Relaxed structures: HfO2

Biaxial strain was applied to HfO2 in the (001) plane. Positive strain is tensile. The atoms and the rest of the lattice relaxed, so that the only stress is the imposed one.

HfO2 (Pca21), -1.5% biaxial strain in the (001) plane, relaxed in PBE (VASP):
{"group": "Pca2_1", "cell": {"a": 5.189, "b": 4.972, "c": 5.126}, "sites": [["Hf", "4a", 0.0336, 0.2682, 0.2413], ["O", "4a", 0.1325, 0.0715, 0.8806], ["O", "4a", 0.2355, 0.542, 0.491]]}

HfO2 (Pca21), -0.75% biaxial strain in the (001) plane, relaxed in PBE (VASP):
{"group": "Pca2_1", "cell": {"a": 5.228, "b": 5.01, "c": 5.102}, "sites": [["Hf", "4a", 0.0333, 0.2674, 0.2408], ["O", "4a", 0.1336, 0.0698, 0.8817], ["O", "4a", 0.2332, 0.5399, 0.4906]]}

HfO2 (Pca21), +0.75% biaxial strain in the (001) plane, relaxed in PBE (VASP):
{"group": "Pca2_1", "cell": {"a": 5.307, "b": 5.086, "c": 5.058}, "sites": [["Hf", "4a", 0.0328, 0.2657, 0.2389], ["O", "4a", 0.1356, 0.066, 0.8841], ["O", "4a", 0.2266, 0.5349, 0.49]]}

HfO2 (Pca21), +1.5% biaxial strain in the (001) plane, relaxed in PBE (VASP):
{"group": "Pca2_1", "cell": {"a": 5.347, "b": 5.124, "c": 5.04}, "sites": [["Hf", "4a", 0.0328, 0.2647, 0.2374], ["O", "4a", 0.1366, 0.0636, 0.8856], ["O", "4a", 0.2219, 0.5318, 0.49]]}

HfO2 (Pca21), +1.5% biaxial strain in the (001) plane, other dimensions held, relaxed in PBE (VASP):
{"group": "Pca2_1", "cell": {"a": 5.347, "b": 5.124, "c": 5.079}, "sites": [["Hf", "4a", 0.0331, 0.2643, 0.2362], ["O", "4a", 0.1375, 0.062, 0.8871], ["O", "4a", 0.2201, 0.5304, 0.4897]]}
